Relaxed structures: In3GaAl2Sb6

Biaxial strain was applied to In3GaAl2Sb6 in the (001) plane. Positive strain is tensile. The atoms and the rest of the lattice relaxed, so that the only stress is the imposed one.

In3GaAl2Sb6 (P-4m2), relaxed in PBEsol (VASP):
{"group": "P-4m2", "cell": {"a": 4.488, "c": 18.89}, "sites": [["Al", "2e", 0, 0, 0.333], ["Ga", "1a", 0, 0, 0], ["In", "1c", 0.5, 0.5, 0.5], ["In", "2f", 0.5, 0.5, 0.166], ["Sb", "2g", 0, 0.5, 0.0773], ["Sb", "2g", 0, 0.5, 0.4111], ["Sb", "2g", 0, 0.5, 0.7449]]}

In3GaAl2Sb6 (P-4m2), -2% biaxial strain in the (001) plane, relaxed in PBEsol (VASP):
{"group": "P-4m2", "cell": {"a": 4.399, "c": 19.287}, "sites": [["Al", "2e", 0, 0, 0.333], ["Ga", "1a", 0, 0, 0], ["In", "1c", 0.5, 0.5, 0.5], ["In", "2f", 0.5, 0.5, 0.1659], ["Sb", "2g", 0, 0.5, 0.0772], ["Sb", "2g", 0, 0.5, 0.4112], ["Sb", "2g", 0, 0.5, 0.7452]]}

In3GaAl2Sb6 (P-4m2), -1% biaxial strain in the (001) plane, relaxed in PBEsol (VASP):
{"group": "P-4m2", "cell": {"a": 4.444, "c": 19.09}, "sites": [["Al", "2e", 0, 0, 0.333], ["Ga", "1a", 0, 0, 0], ["In", "1c", 0.5, 0.5, 0.5], ["In", "2f", 0.5, 0.5, 0.1659], ["Sb", "2g", 0, 0.5, 0.0773], ["Sb", "2g", 0, 0.5, 0.4111], ["Sb", "2g", 0, 0.5, 0.7451]]}

In3GaAl2Sb6 (P-4m2), +1% biaxial strain in the (001) plane, relaxed in PBEsol (VASP):
{"group": "P-4m2", "cell": {"a": 4.533, "c": 18.685}, "sites": [["Al", "2e", 0, 0, 0.3331], ["Ga", "1a", 0, 0, 0], ["In", "1c", 0.5, 0.5, 0.5], ["In", "2f", 0.5, 0.5, 0.1661], ["Sb", "2g", 0, 0.5, 0.0774], ["Sb", "2g", 0, 0.5, 0.411], ["Sb", "2g", 0, 0.5, 0.7448]]}

In3GaAl2Sb6 (P-4m2), +2% biaxial strain in the (001) plane, relaxed in PBEsol (VASP):
{"group": "P-4m2", "cell": {"a": 4.578, "c": 18.474}, "sites": [["Al", "2e", 0, 0, 0.3331], ["Ga", "1a", 0, 0, 0], ["In", "1c", 0.5, 0.5, 0.5], ["In", "2f", 0.5, 0.5, 0.1662], ["Sb", "2g", 0, 0.5, 0.0774], ["Sb", "2g", 0, 0.5, 0.4109], ["Sb", "2g", 0, 0.5, 0.7447]]}

In3GaAl2Sb6 (P-4m2), +2% biaxial strain in the (001) plane, relaxed in r2SCAN (VASP):
{"group": "P-4m2", "cell": {"a": 4.591, "c": 18.638}, "sites": [["Al", "2e", 0, 0, 0.3332], ["Ga", "1a", 0, 0, 0], ["In", "1c", 0.5, 0.5, 0.5], ["In", "2f", 0.5, 0.5, 0.1663], ["Sb", "2g", 0, 0.5, 0.0775], ["Sb", "2g", 0, 0.5, 0.4108], ["Sb", "2g", 0, 0.5, 0.7444]]}

In3GaAl2Sb6 (P-4m2), +2% biaxial strain in the (001) plane, other dimensions held, relaxed in PBEsol (VASP):
{"group": "P-4m2", "cell": {"a": 4.578, "c": 18.89}, "sites": [["Al", "2e", 0, 0, 0.3331], ["Ga", "1a", 0, 0, 0], ["In", "1c", 0.5, 0.5, 0.5], ["In", "2f", 0.5, 0.5, 0.1662], ["Sb", "2g", 0, 0.5, 0.0774], ["Sb", "2g", 0, 0.5, 0.4111], ["Sb", "2g", 0, 0.5, 0.7448]]}
